Computed properties of CoSnO3 (R32)

The starting structure is that of Fe2O3 (R-3c), with Fe replaced by equal parts of Co and Sn in one ordered arrangement.

Method
The geometry is from PBEsol (VASP, 520 eV cutoff) under symmetry constraints. Single-point runs followed with rSCAN (VASP). Values from the machine-learned potential SevenNet-l3i5 follow a separate relaxation.

Computing times, on virtual CPUs of a shared server
Method | k-points | One run
PBEsol (VASP) | 8×8×8 | 3.1 min on 4 CPUs
rSCAN (VASP) | 8×8×8 | 9 min on 8 CPUs
SevenNet-l3i5 | n/a | under 1 s on 1 CPU
One run is the wall time to compute the 10-atom cell from scratch, at fixed geometry with those k-points, plus any analysis of its bands, orbitals and charges, which differs between methods.

Bulk CoSnO3 was computed with parallel spins. At its relaxed geometry under PBEsol, one antiparallel start ends about 30 meV per magnetic atom higher, and no other order was tried.

Properties
Property | Method and value
Band gap (eV) | PBEsol gives 0.00, rSCAN gives 0.14
Formation energy (eV/atom) | PBEsol gives −1.247
Spin moment per atom (μB) | PBEsol gives 0.60, rSCAN gives 0.60
Volume per atom (Å³) | PBEsol gives 11.19, SevenNet-l3i5 gives 11.82
Bulk modulus (GPa) | SevenNet-l3i5 gives 146

It has no band gap in PBEsol, and the states at the Fermi level are mainly Co d.

Stability
At 0 K, SevenNet-l3i5 finds no imaginary vibration in a supercell of 80 atoms.

Structure
The crystal is trigonal (R32). Its primitive cell in extended XYZ format, in Å:
10
Lattice="2.6237 1.5148 4.6934 -2.6237 1.5148 4.6934 0 -3.0296 4.6934" pbc="T T T"
O 1.83 0.139 4.693
O -1.036 1.515 4.693
O 0.786 -1.361 7.04
O -1.572 0 7.04
O 0.786 1.361 7.04
O -0.794 -1.654 4.693
Co 0 0 5.545
Co 0 0 8.535
Sn 0 0 1.457
Sn 0 0 12.623